Crystal record: CsIBr (Cm)

CsIBr was built from CsBr2 (C2/m) by replacing 50% of the Br by I in an ordered pattern.

The geometry is from HSE06 (our DFT code, 420 eV cutoff) under symmetry constraints. Values from r2SCAN (our DFT code) and r2SCAN+D3(BJ)-ATM+SOC (our DFT code) follow a separate relaxation.

Computing times, on virtual CPUs of a shared Intel Xeon server
Method | k-points | One run
HSE06 (our DFT code) | 3×3×2 | 3.2 min on 1 CPU
r2SCAN (our DFT code) | 5×5×3 | 5.6 min on 1 CPU
mTASK (VASP) | 5×5×3 | not given
r2SCAN+D3(BJ)-ATM+SOC (our DFT code) | 5×5×3 | 3.4 min on 2 CPUs
CAM-B3LYP (our DFT code) | 3×3×2 | 3.3 min on 1 CPU
One run is the wall time to compute the 6-atom cell from scratch, at fixed geometry with those k-points, plus any analysis of its bands, orbitals and charges, which differs between methods. Semilocal runs correct the energies, forces and stresses of HSE06 (our DFT code) and CAM-B3LYP (our DFT code) for a coarse k-mesh, and a single run's time leaves them out.

The formation energy's elemental references include the Br2 molecule and the I2 molecule. The HSE06 k-mesh is coarse, which can put its gap about 0.05 eV off. A review of the runs doubts the band gap from CAM-B3LYP (our DFT code), as the step to a band edge, which was taken from another method's bands, may not hold here.

{"space_group": "Cm (No. 8)", "abc_angstrom": [9.602, 7.178, 9.635], "angles": [90, 92.27, 90], "sites": [["I", "2a", 0.1673, 0, 0.343], ["Br", "2a", 0.8188, 0, 0.6842], ["Br", "2a", 0.4185, 0, 0.0726], ["I", "2a", 0.6115, 0, 0.886], ["Cs", "2a", 0.207, 0, 0.7297], ["Cs", "2a", 0.7769, 0, 0.2845]]}

Band gap (eV): HSE06 gives 2.82, r2SCAN gives 2.00, r2SCAN+D3(BJ)-ATM+SOC gives 1.79
Formation energy (eV/atom): HSE06 gives −1.319, r2SCAN gives −1.449, r2SCAN+D3(BJ)-ATM+SOC gives −1.510
Volume per atom (Å³): HSE06 gives 55.30, r2SCAN gives 53.34, r2SCAN+D3(BJ)-ATM+SOC gives 51.77
Bulk modulus (GPa): HSE06 gives 6, r2SCAN gives 8

In HSE06 the gap is nearly direct. CAM-B3LYP typically makes a semiconductor's gap 2.5 eV too wide. The hybrid CAM-B3LYP in our DFT code disagrees on the band gap, giving 5.39 eV.

At 0 K, PBEsol in our DFT code finds a vibration that is very soft or unstable, though PBEsol in the program GPAW finds no imaginary vibration at the zone centre. Its HSE06 energy of mixing from CsBr2 and CsI2 in the C2/m structure is −11 meV/atom.